Crystal record: NbMoIr2Si2 (Pmn21)

NbMoIr2Si2 was derived from ZrMoIr2Si2 (Pmn21; itself made from TaIrSi by substitution) by replacing Zr by Nb.

How was it computed?
VASP relaxed the cell in r2SCAN, with PBE PAW potentials (Si, Nb_sv, Mo_sv, Ir), a 450 eV cutoff, Gaussian smearing of 0.1 eV. A copy was also relaxed with PBEsol (VASP) and the machine-learned potential MACE-MPA-0.

Computing times, on virtual CPUs of a shared Intel Xeon server
Method | k-points | One run
r2SCAN (VASP) | 8×5×4 | 4.1 min on 8 CPUs
PBEsol (VASP) | 8×5×4 | 3.4 min on 4 CPUs
SCAN (VASP) | 8×5×4 | 14 min on 4 CPUs
MACE-MPA-0 | n/a | under 1 s on 1 CPU
One run is the wall time to compute the 12-atom cell from scratch, at fixed geometry with those k-points, plus any analysis of its bands, orbitals and charges, which differs between methods.

r2SCAN tends to overstate a metal's moments. The density of states is a broadened average over interpolated bands, and can be 20% or more from the value at the Fermi level itself. The spins were started parallel, and another order may lie lower.

Where are the atoms?
{"space_group": "Pmn21 (No. 31)", "abc_angstrom": [3.815, 6.353, 7.196], "angles": [90, 90, 90], "sites": [["Si", "2a", 0, 0.4872, 0.6254], ["Si", "2a", 0, 0.9767, 0.8755], ["Nb", "2a", 0, 0.7291, 0.3291], ["Mo", "2a", 0, 0.2209, 0.1686], ["Ir", "2a", 0, 0.106, 0.5639], ["Ir", "2a", 0, 0.6015, 0.9376]]}

What does the calculation predict?
Property | r2SCAN | PBEsol | MACE-MPA-0
Formation energy (eV/atom) | −0.753 | −0.735 | −0.701
Spin moment per atom (μB) | 0.15 | 0.09 | n/a
Volume per atom (Å³) | 14.53 | 14.32 | 14.49
Bulk modulus (GPa) | n/a | n/a | 264
Density of states within 0.4 eV of E_F (states/eV per atom) | 0.37 | 0.54 | n/a

It has no band gap in r2SCAN, and the states at the Fermi level are mainly Mo d, Ir d and Nb d.

What is known of its stability?
At 0 K, MACE-MPA-0 finds no imaginary vibration in a supercell of 48 atoms.